Relaxed structures from a DFT study of Hf on Si's site in Si2ON2 (Cmc21)

They can include metastable forms and reference structures, such as a clean host or a free molecule. Learned potentials proposed many of the starting structures, and made any amorphous part.

A periodic cell (HfN32O16Si31), relaxed in r2SCAN:
80
Lattice="8.8846 -5.5009 0 -8.8846 -5.5009 0 0 -5.5009 -9.712" pbc="T T T"
Si -1.576 -10.198 -9.701
Si 7.091 -10.114 -9.675
O 4.527 -12.434 -9.591
O -4.539 -12.473 -9.532
O 0.004 -9.894 -9.444
O -0.348 -14.999 -9.333
N -1.987 -11.705 -8.952
N 1.96 -11.724 -8.969
N 2.545 -9.007 -8.98
N 6.066 -8.941 -8.954
N 6.966 -11.674 -8.944
N -2.499 -8.937 -8.946
N -6.085 -8.85 -8.895
N 1.818 -6.342 -8.944
Si -1.562 -11.858 -7.289
Si 1.576 -11.882 -7.297
Si -2.813 -9.087 -7.256
Si 2.836 -9.116 -7.285
Si 1.559 -6.368 -7.274
Si -1.576 -6.303 -7.267
Si -5.895 -9.086 -7.238
Si 5.917 -9.071 -7.249
O 0.004 -12.244 -7.081
O -4.355 -9.454 -6.891
O 4.38 -9.435 -6.893
O -0.015 -6.61 -6.946
N -6.901 -10.336 -6.57
N 1.886 -10.35 -6.56
N -2.522 -13.065 -6.525
N 2.539 -13.087 -6.53
N -1.857 -10.326 -6.533
N 6.899 -10.3 -6.534
N -2.486 -7.562 -6.523
N 2.49 -7.597 -6.541
Si 1.582 -10.203 -4.875
Si -6.005 -7.465 -4.868
Si -2.866 -7.425 -4.852
Si 2.895 -7.443 -4.886
Si -1.573 -4.674 -4.869
Si 1.58 -4.711 -4.889
Si -1.536 -10.17 -4.848
Si 6.031 -7.412 -4.846
O 0.009 -4.379 -4.661
O 0.028 -9.835 -4.565
O -4.441 -7.125 -4.586
O 4.456 -7.085 -4.604
N 1.9 -11.755 -4.181
N 2.565 -8.966 -4.171
N -1.925 -11.675 -4.093
N -6.387 -8.979 -4.126
N -2.479 -8.934 -4.103
N 6.43 -8.919 -4.1
N -1.957 -6.175 -4.096
N 1.944 -6.224 -4.119
Si 2.943 -9.104 -2.51
Si -7.303 -6.384 -2.509
Si 2.842 -3.632 -2.452
Si -2.902 -9.079 -2.442
Si -1.584 -6.354 -2.424
Si 1.56 -6.39 -2.443
Si 7.316 -6.308 -2.414
Si -2.805 -3.579 -2.43
O 0.008 -12.085 -2.157
O -4.468 -9.426 -2.217
O 4.505 -9.377 -2.202
O -0.013 -6.723 -2.204
N 2.022 -10.374 -1.9
N -2.019 -10.326 -1.655
N -6.441 -7.636 -1.702
N -2.542 -7.574 -1.666
N 2.482 -7.643 -1.665
N 6.467 -7.592 -1.664
N 1.931 -4.88 -1.687
N -1.918 -4.837 -1.666
Hf 1.443 -10.046 -0.035
Si -2.982 -7.397 -0.002
Si 2.98 -7.379 -0.013
Si 1.576 -4.722 -0.008
Si 2.812 -1.974 -0.024
Si -2.815 -1.917 -0.006

A periodic cell (HfN32O16Si31, charge +2), relaxed in r2SCAN:
80
Lattice="8.8846 -5.5009 0 -8.8846 -5.5009 0 0 -5.5009 -9.712" pbc="T T T"
O 4.405 -12.464 -9.686
Si 7.123 -10.142 -9.663
Si 1.485 -10.062 -9.618
O -0.068 -9.733 -9.613
O -4.451 -12.447 -9.51
O -0.279 -15.199 -9.188
N -1.914 -11.673 -8.969
N 1.916 -11.625 -8.96
N 6.165 -8.91 -8.964
N 6.819 -11.66 -8.941
N -6.759 -11.358 -8.862
N -2.594 -8.92 -8.946
N 2.425 -8.795 -8.931
N -5.969 -10.055 -8.752
Si 1.623 -11.933 -7.284
Si -1.517 -11.835 -7.295
Si 2.832 -9.07 -7.26
Si 5.957 -9.035 -7.263
Si -1.614 -6.291 -7.297
Si -5.86 -9.364 -7.154
Si -2.804 -9.082 -7.234
O -0.032 -6.659 -7.191
Si 1.527 -6.299 -7.236
O 0.045 -12.27 -7.1
O 4.394 -9.378 -6.981
O -4.305 -9.483 -6.74
N 1.949 -10.388 -6.572
N -1.78 -10.292 -6.555
N -6.322 -7.734 -6.635
N -2.517 -13.02 -6.54
N 6.925 -10.279 -6.536
N 2.439 -7.569 -6.528
N -2.478 -7.55 -6.522
N 1.933 -4.898 -6.366
Si -1.496 -10.158 -4.859
Si 1.608 -10.247 -4.895
Si -6.001 -7.549 -4.915
Si -2.868 -7.431 -4.861
Si 2.886 -7.43 -4.889
Si 6.01 -7.361 -4.866
Si -1.62 -4.646 -4.858
Si 1.512 -4.729 -4.75
O 0.073 -9.856 -4.557
O -4.455 -7.201 -4.609
O 4.429 -7.019 -4.614
O -0.044 -4.386 -4.511
N 1.923 -11.813 -4.22
N 2.594 -8.985 -4.21
N -1.931 -11.647 -4.1
N -2.42 -8.915 -4.102
N 6.363 -8.884 -4.123
N 1.883 -6.278 -4.054
N -2.018 -6.147 -4.1
N -6.398 -9.019 -4.031
Si 2.941 -9.174 -2.574
Si 1.43 -6.47 -2.463
Si -7.316 -6.436 -2.539
Si -2.847 -3.515 -2.454
Si -2.807 -9.069 -2.443
Si -1.69 -6.286 -2.433
Si 7.342 -6.307 -2.432
Si 2.965 -3.63 -2.392
O 0.011 -12.206 -2.216
O -4.37 -9.465 -2.173
O 4.466 -9.277 -2.166
O -0.105 -6.584 -2.115
N 1.979 -10.405 -1.932
N -1.886 -10.292 -1.659
N -2.535 -7.556 -1.672
N 6.423 -7.541 -1.673
N -2.028 -4.794 -1.677
N 2.298 -7.747 -1.598
N -6.425 -7.645 -1.649
N 2.23 -5.095 -1.499
Si 2.979 -6.556 -0.493
Hf 1.423 -9.484 -0.258
Si -2.905 -7.379 -0.001
Si -1.658 -4.647 -0.016
Si -2.886 -1.91 -0.025
Si 2.889 -1.789 -0.001

A periodic cell (HfN32O16Si31, charge -2), relaxed in r2SCAN:
80
Lattice="8.8846 -5.5009 0 -8.8846 -5.5009 0 0 -5.5009 -9.712" pbc="T T T"
Si -2.929 -12.872 -9.702
Si 2.975 -12.887 -9.705
Si 1.612 -10.189 -9.695
Si -1.541 -10.145 -9.678
Si 7.159 -10.075 -9.693
Si -2.784 -7.349 -9.702
O -4.503 -12.491 -9.571
O 4.537 -12.469 -9.485
O -0.264 -14.941 -9.379
O 0.042 -9.862 -9.401
N 2.668 -14.371 -8.964
N 1.991 -11.68 -8.941
N -1.976 -11.65 -8.927
N 6.992 -11.613 -8.903
N 2.577 -8.974 -8.945
N -2.441 -8.878 -8.926
N 6.159 -8.888 -8.915
N 1.894 -6.296 -8.939
Si -1.557 -11.797 -7.261
Si 1.602 -11.828 -7.274
Si -5.945 -9.061 -7.324
Si -2.812 -9.029 -7.256
Si 1.612 -6.323 -7.277
Si 2.875 -9.081 -7.246
Si 5.978 -9.025 -7.223
Si -1.535 -6.259 -7.246
O 0.019 -12.14 -7.062
O -4.374 -9.361 -6.979
O 0.031 -6.579 -6.958
O 4.431 -9.38 -6.889
N 2.524 -13.072 -6.533
N -2.476 -13.022 -6.49
N -6.847 -10.319 -6.546
N -1.894 -10.278 -6.51
N 1.966 -10.328 -6.499
N 6.932 -10.265 -6.499
N 2.511 -7.572 -6.496
N -2.442 -7.522 -6.496
Si -5.987 -7.424 -4.871
Si 1.628 -4.688 -4.884
Si 1.621 -10.179 -4.797
Si -1.518 -10.13 -4.826
Si -2.834 -7.389 -4.827
Si 2.935 -7.439 -4.822
Si 6.097 -7.354 -4.792
Si -1.543 -4.633 -4.834
O 0.05 -4.424 -4.686
O 0.055 -9.763 -4.647
O -4.417 -7.092 -4.62
O 4.502 -7.066 -4.597
N 1.943 -11.727 -4.116
N -1.878 -11.604 -4.062
N -6.375 -8.932 -4.109
N -2.447 -8.887 -4.073
N 2.579 -8.947 -4.072
N 6.462 -8.883 -4.08
N 2.007 -6.178 -4.096
N -1.94 -6.136 -4.065
O -0.132 -2.199 -2.914
Si -7.699 -6.801 -2.649
Si -2.857 -9.085 -2.405
Si 7.646 -6.354 -2.396
Si -1.538 -6.319 -2.399
Si 1.622 -6.333 -2.426
Si 2.86 -3.583 -2.434
Si -2.719 -3.497 -2.389
Si 2.964 -9.127 -2.345
O -4.454 -9.314 -2.218
O 4.593 -9.286 -2.165
O 0.04 -6.679 -2.212
N 0.3 -11.084 -1.885
N -6.482 -7.606 -1.684
N 2.59 -7.505 -1.67
N 1.943 -4.816 -1.665
N -2.103 -10.36 -1.612
N -2.472 -7.554 -1.642
N 6.566 -7.527 -1.605
N -1.864 -4.805 -1.639
Hf 1.385 -10.182 -0.394
Si 2.827 -1.951 -0.024

A periodic cell (HfN32O16Si31, charge -4), relaxed in r2SCAN:
80
Lattice="8.8846 -5.5009 0 -8.8846 -5.5009 0 0 -5.5009 -9.712" pbc="T T T"
Si -2.948 -12.877 -9.704
Si 2.945 -12.912 -9.684
Si 1.631 -10.207 -9.673
Si -1.527 -10.143 -9.705
Si 7.172 -10.094 -9.654
O 4.518 -12.486 -9.504
O -4.485 -12.463 -9.443
O 0.045 -9.862 -9.41
O -0.242 -15.077 -9.342
N 2.679 -14.418 -8.973
N -1.954 -11.663 -8.977
N -2.465 -8.881 -8.979
N 1.86 -6.324 -8.952
N 1.945 -11.731 -8.946
N 6.946 -11.639 -8.907
N 2.604 -9.006 -8.929
N 6.165 -8.895 -8.923
Si -1.572 -11.805 -7.298
Si -6.01 -9.083 -7.323
Si -2.874 -9.031 -7.313
Si 1.598 -6.372 -7.296
Si -1.552 -6.282 -7.262
Si 1.594 -11.802 -7.237
Si 2.827 -9.165 -7.2
Si 5.958 -9.028 -7.228
O -0.014 -12.147 -7.082
O -4.423 -9.341 -6.992
O 0.004 -6.602 -6.955
O 4.433 -9.365 -6.873
N -2.016 -10.309 -6.571
N 2.439 -13.127 -6.505
N -2.488 -13.025 -6.508
N -6.866 -10.369 -6.545
N 2 -10.395 -6.498
N 6.932 -10.274 -6.513
N 2.484 -7.61 -6.483
N -2.472 -7.541 -6.519
O -0.004 -9.64 -5.058
Si -1.538 -10.106 -4.925
Si 1.647 -4.734 -4.88
Si -1.53 -4.648 -4.854
Si 2.887 -7.522 -4.812
Si -6.051 -7.437 -4.843
Si -2.872 -7.407 -4.849
Si 6.099 -7.352 -4.807
O 0.061 -4.44 -4.659
O 4.487 -7.151 -4.586
O -4.447 -7.131 -4.643
Si 1.255 -10.184 -4.153
N -1.805 -11.607 -4.124
N -6.347 -9 -4.118
N -2.452 -8.898 -4.092
N 6.557 -8.854 -4.091
N 1.993 -6.225 -4.083
N -1.972 -6.143 -4.088
N 1.938 -11.785 -4.018
N 2.496 -8.959 -3.976
N 0.351 -10.377 -2.624
Si -1.096 -11.619 -2.463
Si -2.852 -9.124 -2.424
Si 1.597 -6.381 -2.413
Si -1.573 -6.326 -2.416
Si 2.908 -3.696 -2.447
Si -2.672 -3.435 -2.408
O -4.403 -9.579 -2.308
Si 3.019 -9.138 -2.31
Si -7.306 -6.461 -2.278
O 4.649 -9.265 -2.235
O -0.001 -6.714 -2.226
O 0.078 -1.778 -2.169
N -6.229 -7.755 -1.668
N -2.555 -7.555 -1.673
N 6.54 -7.442 -1.69
N 1.925 -4.871 -1.66
N -1.844 -4.789 -1.673
N -2.037 -10.338 -1.58
N 2.579 -7.523 -1.645
Hf 1.444 -10.158 -0.511
Si -2.802 -1.845 -0.07
Si 2.848 -1.962 -0.008

A periodic cell (HfN32O16Si31, charge -3, atomic moments summing to 0.5 μB), relaxed in r2SCAN:
80
Lattice="8.8846 -5.5009 0 -8.8846 -5.5009 0 0 -5.5009 -9.712" pbc="T T T"
Si -2.94 -12.881 -9.697
Si 1.625 -10.166 -9.7
Si -1.538 -10.15 -9.678
Si 7.185 -10.084 -9.68
Si -2.775 -7.351 -9.706
O -4.498 -12.472 -9.551
O 4.549 -12.462 -9.497
O 0.043 -9.865 -9.401
O -0.257 -14.986 -9.316
N 2.686 -14.359 -8.968
N 2.583 -8.942 -8.968
N -1.968 -11.659 -8.931
N 2.008 -11.666 -8.948
N 6.988 -11.627 -8.889
N -2.447 -8.886 -8.925
N 6.151 -8.898 -8.918
N 1.842 -6.305 -8.909
Si -1.548 -11.8 -7.265
Si 1.619 -11.821 -7.284
Si -5.955 -9.063 -7.332
Si 2.869 -9.055 -7.273
Si -2.825 -9.039 -7.256
Si 1.58 -6.323 -7.27
Si 5.974 -9.022 -7.23
Si -1.548 -6.264 -7.235
O 0.031 -12.128 -7.068
O -4.384 -9.379 -6.97
O 4.425 -9.355 -6.891
O 0.005 -6.58 -6.892
N 2.528 -13.071 -6.533
N -2.464 -13.025 -6.489
N -6.865 -10.313 -6.548
N -1.897 -10.282 -6.509
N 1.978 -10.319 -6.514
N 6.909 -10.269 -6.49
N 2.496 -7.566 -6.49
N -2.462 -7.531 -6.492
Si -6.001 -7.431 -4.866
Si 1.619 -4.697 -4.887
Si 1.636 -10.174 -4.809
Si -1.51 -10.135 -4.823
Si -2.842 -7.403 -4.82
Si 2.93 -7.448 -4.823
Si 6.1 -7.351 -4.792
Si -1.552 -4.637 -4.831
O 0.063 -9.761 -4.679
O 0.039 -4.433 -4.678
O -4.424 -7.116 -4.609
O 4.502 -7.065 -4.609
N 1.95 -11.718 -4.128
N -1.876 -11.607 -4.059
N 2.593 -8.952 -4.071
N -6.378 -8.949 -4.127
N -2.438 -8.894 -4.063
N 6.471 -8.877 -4.075
N 1.998 -6.188 -4.098
N -1.955 -6.14 -4.063
O -0.081 -2.156 -2.899
Si -7.644 -6.724 -2.599
Si -2.87 -9.103 -2.394
Si 1.622 -6.352 -2.424
Si 7.684 -6.351 -2.395
Si -1.545 -6.331 -2.397
Si 2.839 -3.61 -2.446
Si -2.711 -3.489 -2.382
O -4.468 -9.347 -2.255
Si 2.956 -9.179 -2.329
O 4.604 -9.245 -2.169
O 0.033 -6.702 -2.22
N 0.272 -11.02 -1.919
N -6.487 -7.661 -1.693
N 2.622 -7.49 -1.683
N 1.923 -4.834 -1.673
N -2.131 -10.368 -1.588
N -2.494 -7.558 -1.644
N 6.602 -7.53 -1.6
N -1.86 -4.811 -1.641
Hf 1.435 -10.166 -0.43
Si 2.809 -1.861 -0.055
Si 2.984 -7.381 -0.006

A periodic cell (HfN32O16Si31, charge -1, atomic moments summing to 0.6 μB), relaxed in r2SCAN:
80
Lattice="8.8846 -5.5009 0 -8.8846 -5.5009 0 0 -5.5009 -9.712" pbc="T T T"
Si -1.524 -15.539 -9.704
Si -2.929 -12.94 -9.7
Si 2.946 -12.904 -9.709
Si -1.584 -10.195 -9.696
Si 1.575 -10.215 -9.71
Si -2.818 -7.391 -9.707
O 4.5 -12.482 -9.57
O -4.495 -12.557 -9.49
O -0.001 -9.886 -9.452
N 1.954 -11.714 -8.956
N 2.541 -9.007 -8.966
N 2.687 -14.36 -8.885
N -1.98 -11.701 -8.944
N 6.967 -11.654 -8.944
N 6.217 -8.96 -8.93
N -2.503 -8.932 -8.946
N 1.844 -6.336 -8.936
Si -1.568 -11.86 -7.283
Si 1.578 -11.878 -7.287
Si -2.832 -9.088 -7.262
Si 2.855 -9.118 -7.279
Si 5.96 -9.096 -7.259
Si 1.556 -6.379 -7.287
Si -1.562 -6.316 -7.284
Si -5.936 -9.097 -7.247
O 0.003 -12.226 -7.062
O -4.383 -9.447 -6.919
O 4.408 -9.438 -6.923
O -0.011 -6.657 -6.923
N -6.92 -10.346 -6.552
N -2.507 -13.082 -6.516
N 2.521 -13.095 -6.516
N 1.908 -10.354 -6.542
N -1.886 -10.332 -6.527
N 6.92 -10.32 -6.516
N -2.489 -7.57 -6.521
N 2.498 -7.606 -6.528
Si 1.583 -10.21 -4.859
Si -6.013 -7.471 -4.856
Si 2.893 -7.455 -4.873
Si -2.869 -7.442 -4.85
Si -1.575 -4.695 -4.852
Si 1.579 -4.723 -4.873
Si -1.547 -10.186 -4.844
Si 6.034 -7.434 -4.842
O 0.021 -9.852 -4.578
O -4.446 -7.137 -4.591
O 4.46 -7.108 -4.6
O 0.007 -4.399 -4.627
N 1.91 -11.755 -4.155
N -1.924 -11.696 -4.093
N -6.393 -8.982 -4.111
N -2.486 -8.951 -4.098
N 2.548 -8.971 -4.143
N 6.422 -8.94 -4.088
N -1.969 -6.192 -4.088
N 1.959 -6.227 -4.104
Si 2.911 -9.118 -2.47
Si -7.297 -6.384 -2.475
Si -2.888 -9.109 -2.423
Si -1.596 -6.366 -2.415
Si 1.562 -6.386 -2.432
Si 7.313 -6.326 -2.407
Si -2.826 -3.589 -2.416
Si 2.851 -3.631 -2.435
O 0.009 -12.129 -2.169
O -4.463 -9.444 -2.217
O 4.484 -9.386 -2.194
O -0.017 -6.68 -2.232
N 2.002 -10.383 -1.848
N -2.022 -10.365 -1.657
N -6.416 -7.634 -1.687
N -2.556 -7.583 -1.672
N 2.475 -7.636 -1.659
N 6.455 -7.606 -1.657
N 1.934 -4.877 -1.675
N -1.939 -4.85 -1.657
O -0.348 -8.879 -0.29
Hf 1.231 -9.999 -0.025
Si 2.827 -1.959 0.001

A periodic cell (HfN32O16Si31, charge +1, atomic moments summing to 0.6 μB), relaxed in r2SCAN:
80
Lattice="8.8846 -5.5009 0 -8.8846 -5.5009 0 0 -5.5009 -9.712" pbc="T T T"
Si -1.593 -10.2 -9.702
Si 7.096 -10.166 -9.66
Si -2.841 -7.48 -9.703
O 4.461 -12.624 -9.494
O -4.441 -12.434 -9.512
O -0.033 -9.794 -9.481
O -0.323 -15.185 -9.179
N -1.903 -11.726 -8.96
N 1.959 -11.567 -8.981
N 6.119 -8.948 -8.962
N 2.433 -8.767 -8.97
N 6.852 -11.698 -8.941
N -6.756 -11.367 -8.881
N -2.531 -8.979 -8.926
N -5.946 -10.069 -8.78
Si -1.527 -11.867 -7.285
Si 1.601 -11.859 -7.309
Si 5.934 -9.068 -7.258
Si 2.818 -9.029 -7.295
Si -1.599 -6.314 -7.291
Si -5.88 -9.309 -7.201
Si -2.797 -9.108 -7.228
O -0.012 -6.64 -7.177
Si 1.545 -6.269 -7.249
O 0.044 -12.252 -7.089
O 4.368 -9.377 -6.971
O -4.326 -9.43 -6.773
N 2.562 -13.166 -6.678
N 1.908 -10.32 -6.591
N -2.499 -13.069 -6.527
N -1.833 -10.345 -6.527
N 6.894 -10.315 -6.526
N -2.432 -7.586 -6.512
N 2.465 -7.524 -6.542
N 1.921 -4.846 -6.401
Si -5.995 -7.479 -4.96
Si 1.589 -10.187 -4.909
Si -2.858 -7.441 -4.858
Si 2.887 -7.384 -4.89
Si 6.019 -7.4 -4.854
Si -1.609 -4.674 -4.852
Si -1.525 -10.18 -4.841
Si 1.533 -4.681 -4.768
O -4.44 -7.131 -4.662
O 0.04 -9.833 -4.57
O 4.449 -7.031 -4.623
O -0.039 -4.371 -4.551
N 1.924 -11.751 -4.248
N 2.577 -8.935 -4.222
N -1.929 -11.68 -4.087
N -6.398 -8.93 -4.098
N -2.471 -8.944 -4.098
N 6.371 -8.92 -4.105
N -1.969 -6.183 -4.09
N 1.934 -6.208 -4.054
Si 2.937 -9.12 -2.582
Si -7.32 -6.364 -2.561
Si -2.871 -9.087 -2.436
Si -1.609 -6.338 -2.421
Si 1.52 -6.324 -2.411
Si 7.322 -6.331 -2.415
Si -2.836 -3.573 -2.433
Si 2.88 -3.553 -2.432
O 0.009 -12.174 -2.215
O -4.445 -9.411 -2.19
O 4.469 -9.354 -2.189
O -0.033 -6.674 -2.134
N 1.933 -10.326 -1.973
N -1.959 -10.327 -1.651
N -2.512 -7.586 -1.665
N 6.422 -7.586 -1.653
N -6.39 -7.53 -1.692
N -1.961 -4.832 -1.663
N 1.949 -4.811 -1.671
N 2.39 -7.672 -1.643
Hf 1.399 -9.499 -0.239
Si 2.914 -7.209 -0.055
Si -2.909 -7.408 -0.001
Si -5.989 -7.27 -0.035
Si 1.538 -4.547 -0.017

A periodic cell (HfN32O16Si31, charge -1, atomic moments summing to 0.6 μB), relaxed in r2SCAN:
80
Lattice="8.8846 -5.5009 0 -8.8846 -5.5009 0 0 -5.5009 -9.712" pbc="T T T"
Si 2.991 -12.897 -9.695
Si -1.563 -10.199 -9.71
Si 1.595 -10.231 -9.699
Hf 1.292 -15.503 -9.588
O 4.545 -12.443 -9.552
O -4.5 -12.518 -9.546
O 0.017 -9.899 -9.445
N -1.971 -11.709 -8.962
N 7.044 -11.644 -8.986
N 2.582 -9.037 -8.962
N -2.474 -8.925 -8.958
N 1.972 -11.729 -8.944
N 6.115 -8.96 -8.947
N -6.106 -8.846 -8.855
N 1.855 -6.399 -8.941
Si -1.558 -11.86 -7.297
Si 1.587 -11.886 -7.275
Si -2.803 -9.071 -7.272
Si 2.845 -9.115 -7.261
Si 5.935 -9.088 -7.258
Si 1.538 -6.358 -7.301
Si -1.517 -6.289 -7.295
Si -5.892 -9.091 -7.211
O 0.008 -12.242 -7.073
O -4.339 -9.438 -6.886
O 4.397 -9.438 -6.881
O -0.006 -6.698 -6.864
N -1.853 -10.322 -6.551
N -2.489 -7.537 -6.556
N -2.519 -13.071 -6.537
N 2.531 -13.093 -6.494
N -6.856 -10.36 -6.527
N 1.903 -10.36 -6.528
N 6.924 -10.304 -6.537
N 2.477 -7.605 -6.521
Si -1.545 -10.184 -4.863
Si 2.877 -7.467 -4.866
Si -2.868 -7.424 -4.879
Si 6.02 -7.436 -4.86
Si -1.564 -4.69 -4.87
Si 1.593 -4.731 -4.87
Si 1.58 -10.213 -4.842
Si -6.016 -7.463 -4.833
O 0.015 -9.86 -4.565
O -4.441 -7.132 -4.587
O 4.45 -7.124 -4.604
O 0.017 -4.401 -4.649
N 1.909 -11.751 -4.13
N -1.939 -11.694 -4.122
N -6.403 -8.98 -4.106
N 2.533 -8.977 -4.114
N -2.491 -8.942 -4.133
N 6.423 -8.94 -4.105
N -1.955 -6.19 -4.103
N 1.959 -6.233 -4.089
Si -2.919 -9.093 -2.47
Si 2.899 -9.143 -2.436
Si -7.313 -6.371 -2.443
Si -1.577 -6.372 -2.431
Si 1.577 -6.404 -2.418
Si 7.292 -6.331 -2.44
Si -2.83 -3.603 -2.433
Si 2.822 -3.634 -2.436
O -0.019 -12.11 -2.181
O -4.486 -9.411 -2.236
O 4.486 -9.414 -2.2
O -0.005 -6.713 -2.212
N 2 -10.4 -1.784
N -2.111 -10.384 -1.698
N -6.455 -7.654 -1.68
N -2.539 -7.593 -1.688
N 6.449 -7.614 -1.679
N -1.919 -4.853 -1.672
N 1.94 -4.893 -1.665
N 2.509 -7.636 -1.64
O -0.406 -9.125 -0.193
Si -2.945 -7.423 -0.013
Si 7.169 -4.562 -0.041
Si 2.838 -1.992 -0.011
Si -2.79 -1.895 -0.015

A periodic cell (HfN32O16Si31, charge -3, atomic moments summing to 0.4 μB), relaxed in r2SCAN:
80
Lattice="8.8846 -5.5009 0 -8.8846 -5.5009 0 0 -5.5009 -9.712" pbc="T T T"
Si 2.905 -12.884 -9.694
Hf 1.096 -15.506 -9.592
O -4.436 -12.566 -9.558
O 4.469 -12.462 -9.577
O -0.007 -9.832 -9.497
N -2.567 -14.461 -9.002
N -1.953 -11.669 -8.995
N 1.953 -11.646 -8.958
N 6.973 -11.638 -9.014
N 2.553 -8.957 -8.989
N -2.514 -8.895 -9.004
N 2.633 -14.313 -8.871
N 1.908 -6.31 -8.933
O 0.077 -5.049 -7.9
Si -1.293 -6.145 -7.385
Si -1.572 -11.807 -7.323
Si 1.586 -11.814 -7.289
Si 5.992 -9.086 -7.332
Si -2.799 -8.964 -7.305
Si 2.853 -9.015 -7.291
Si 1.416 -6.241 -7.305
Si -5.926 -9.047 -7.247
O 0.003 -12.135 -7.061
O 4.418 -9.37 -7.016
O -4.35 -9.323 -6.967
O 0.02 -6.97 -6.705
N -2.511 -13.046 -6.58
N -1.894 -10.27 -6.59
N -2.454 -7.451 -6.614
N 2.514 -7.515 -6.556
N 2.508 -13.036 -6.51
N -6.739 -10.341 -6.457
N 1.929 -10.286 -6.549
N 6.847 -10.303 -6.498
Si -2.839 -7.364 -4.964
Si -1.57 -10.138 -4.907
Si 1.58 -10.141 -4.871
Si -6 -7.39 -4.86
Si 2.867 -7.391 -4.908
Si 6.013 -7.406 -4.909
Si -1.576 -4.65 -4.888
Si 1.615 -4.66 -4.871
O 0.018 -4.356 -4.673
O 0.001 -9.845 -4.612
O -4.421 -7.075 -4.638
O 4.448 -7.089 -4.624
N -1.963 -11.656 -4.179
N -2.498 -8.884 -4.178
N 1.953 -11.662 -4.144
N -6.415 -8.885 -4.094
N 2.499 -8.891 -4.13
N 6.409 -8.896 -4.116
N 1.978 -6.157 -4.083
N -1.954 -6.147 -4.113
Si -2.895 -9.051 -2.508
Si -7.342 -6.297 -2.471
Si -1.584 -6.31 -2.454
Si 7.274 -6.301 -2.493
Si -2.881 -3.548 -2.451
Si 2.834 -9.075 -2.446
Si 1.585 -6.316 -2.428
Si 2.832 -3.531 -2.434
O -0.035 -12.184 -2.338
O 4.428 -9.384 -2.228
O -4.476 -9.32 -2.249
O -0.002 -6.599 -2.219
N -2.072 -10.332 -1.784
N 1.867 -10.292 -1.806
N -2.497 -7.559 -1.716
N 2.492 -7.558 -1.666
N 6.387 -7.554 -1.708
N -6.434 -7.542 -1.683
N -1.961 -4.799 -1.695
N 1.945 -4.8 -1.677
Si -1.402 -10.086 -0.141
Si -2.865 -7.447 -0.029
Si 1.581 -4.652 0
Si -1.593 -4.646 -0.021
Si 2.861 -1.905 -0.002
Si -2.841 -1.837 -0.017

A periodic cell (HfN32O16Si31, charge -2), relaxed in r2SCAN:
80
Lattice="8.8846 -5.5009 0 -8.8846 -5.5009 0 0 -5.5009 -9.712" pbc="T T T"
Si 2.912 -12.874 -9.694
Hf 1.13 -15.55 -9.583
O -4.439 -12.569 -9.553
O 4.477 -12.49 -9.543
O -0.001 -9.825 -9.502
N -2.526 -14.425 -8.993
N -1.942 -11.665 -9.001
N 1.941 -11.653 -8.963
N 7.004 -11.648 -9.041
N 2.548 -8.955 -8.987
N -2.499 -8.896 -9.009
N 2.56 -14.3 -8.861
N 1.915 -6.308 -8.939
O 0.077 -5.018 -7.918
Si -1.295 -6.152 -7.385
Si -1.572 -11.799 -7.323
Si 1.585 -11.81 -7.286
Si 6.005 -9.075 -7.32
Si -2.8 -8.964 -7.313
Si 2.859 -9.02 -7.291
Si 1.429 -6.255 -7.293
Si -5.94 -9.045 -7.234
O 0.002 -12.15 -7.08
O 4.429 -9.369 -7.042
O -4.359 -9.319 -7.007
O 0.023 -6.974 -6.738
N -2.512 -13.037 -6.579
N -1.894 -10.266 -6.591
N 2.517 -7.519 -6.555
N -2.455 -7.448 -6.622
N 2.507 -13.033 -6.508
N -6.752 -10.343 -6.455
N 1.933 -10.286 -6.547
N 6.866 -10.299 -6.506
Si -2.841 -7.36 -4.966
Si -1.567 -10.133 -4.909
Si 1.577 -10.137 -4.871
Si -6.001 -7.387 -4.856
Si 2.871 -7.391 -4.903
Si 6.013 -7.403 -4.906
Si 1.612 -4.661 -4.862
Si -1.573 -4.65 -4.887
O 0.019 -4.351 -4.672
O 0.002 -9.831 -4.609
O -4.423 -7.066 -4.639
O 4.45 -7.083 -4.618
N -1.947 -11.656 -4.18
N -2.504 -8.885 -4.181
N 1.935 -11.666 -4.142
N -6.412 -8.886 -4.097
N 2.502 -8.893 -4.127
N 6.405 -8.898 -4.123
N -1.943 -6.151 -4.118
N 1.971 -6.163 -4.08
Si -2.903 -9.047 -2.513
Si -7.341 -6.3 -2.471
Si -1.578 -6.311 -2.459
Si 7.264 -6.301 -2.495
Si -2.882 -3.555 -2.459
Si 2.841 -9.078 -2.447
Si 1.581 -6.319 -2.426
Si 2.831 -3.537 -2.438
O -0.041 -12.13 -2.252
O 4.428 -9.389 -2.22
O -4.478 -9.316 -2.242
O -0.001 -6.622 -2.192
N -2.091 -10.335 -1.776
N 1.876 -10.298 -1.795
N -2.483 -7.565 -1.713
N 6.38 -7.557 -1.719
N -6.438 -7.547 -1.688
N -1.956 -4.801 -1.704
N 1.947 -4.806 -1.679
N 2.472 -7.573 -1.648
Si -1.483 -10.095 -0.129
Si -2.87 -7.422 -0.036
Si 1.58 -4.65 -0.005
Si -1.582 -4.643 -0.033
Si -2.833 -1.856 -0.031
Si 2.865 -1.919 -0.013
